Relaxed structures: Ta2NiSe5

Biaxial strain was applied to a sheet of Ta2NiSe5 in its plane. Positive strain is tensile. Only the atoms relaxed in the strained cells.

A sheet of Ta2NiSe5, relaxed in PBE (Quantum ESPRESSO):
16
Lattice="3.4973 0 0 0 15.7398 0 0 0 17.3709" pbc="T T F"
Se 1.749 2.188 6.481
Se 1.749 5.682 6.481
Se 0 8.646 7.332
Se 0 14.964 7.332
Se 1.749 11.805 7.7
Ni 1.749 3.935 8.048
Ta 0 1.729 8.31
Ta 0 6.141 8.31
Ta 1.749 9.599 9.061
Ta 1.749 14.011 9.061
Ni 0 11.805 9.322
Se 0 3.935 9.67
Se 1.749 0.776 10.039
Se 1.749 7.094 10.039
Se 0 10.058 10.89
Se 0 13.552 10.89

A sheet of Ta2NiSe5, +1.5% biaxial strain in its plane, relaxed in PBE (Quantum ESPRESSO):
16
Lattice="3.5493 0 0 0 15.9739 0 0 0 17.3709" pbc="T T F"
Se 1.775 2.228 6.537
Se 1.775 5.759 6.537
Se 0 8.744 7.351
Se 0 15.216 7.351
Se 1.775 11.98 7.679
Ni 1.775 3.993 8.093
Ta 0 1.775 8.346
Ta 0 6.212 8.346
Ta 1.775 9.762 9.025
Ta 1.775 14.199 9.025
Ni 0 11.98 9.278
Se 0 3.993 9.692
Se 1.775 0.757 10.02
Se 1.775 7.229 10.02
Se 0 10.215 10.834
Se 0 13.746 10.834

A sheet of Ta2NiSe5, +3% biaxial strain in its plane, relaxed in PBE (Quantum ESPRESSO):
16
Lattice="3.6017 0 0 0 16.21 0 0 0 17.3709" pbc="T T F"
Se 1.801 2.267 6.603
Se 1.801 5.838 6.603
Se 0 8.845 7.373
Se 0 15.47 7.373
Se 1.801 12.157 7.647
Ni 1.801 4.052 8.146
Ta 0 1.828 8.392
Ta 0 6.277 8.392
Ta 1.801 9.933 8.979
Ta 1.801 14.382 8.979
Ni 0 12.157 9.225
Se 0 4.052 9.724
Se 1.801 0.74 9.998
Se 1.801 7.365 9.998
Se 0 10.372 10.768
Se 0 13.943 10.768

A sheet of Ta2NiSe5, +4.5% biaxial strain in its plane, relaxed in PBE (Quantum ESPRESSO):
16
Lattice="3.6542 0 0 0 16.446 0 0 0 17.3709" pbc="T T F"
Se 1.827 2.306 6.671
Se 1.827 5.917 6.671
Se 0 8.949 7.395
Se 0 15.72 7.395
Se 1.827 12.335 7.613
Ni 1.827 4.112 8.199
Ta 0 1.881 8.441
Ta 0 6.342 8.441
Ta 1.827 10.104 8.93
Ta 1.827 14.565 8.93
Ni 0 12.335 9.172
Se 0 4.112 9.758
Se 1.827 0.726 9.975
Se 1.827 7.497 9.975
Se 0 10.529 10.7
Se 0 14.14 10.7
